Relaxed structures: CrP

The crystal structure of CrP was changed from Pnma to wurtzite, zinc blende, WC type or rocksalt. The composition was held, and the atoms and the lattice relaxed within each structure's symmetry.

CrP (P63/mmc), spin-polarized, unstable to distortion according to a learned potential, relaxed in PBEsol (GPAW):
{"group": "P6_3/mmc", "cell": {"a": 3.904, "c": 4.578}, "sites": [["Cr", "2d", "1/3", "2/3", 0.75], ["P", "2c", "1/3", "2/3", 0.25]]}

CrP (F-43m), spin-polarized, relaxed in PBEsol (GPAW):
{"group": "F-43m", "cell": {"a": 5.223}, "sites": [["Cr", "4a", 0, 0, 0], ["P", "4d", 0.25, 0.25, 0.75]]}

CrP (P-6m2), relaxed in PBEsol (GPAW):
{"group": "P-6m2", "cell": {"a": 3.04, "c": 2.983}, "sites": [["Cr", "1a", 0, 0, 0], ["P", "1d", "1/3", "2/3", 0.5]]}

CrP (Fm-3m), spin-polarized, unstable to distortion according to a learned potential, relaxed in PBEsol (GPAW):
{"group": "Fm-3m", "cell": {"a": 4.808}, "sites": [["Cr", "4a", 0, 0, 0], ["P", "4b", 0, 0, 0.5]]}
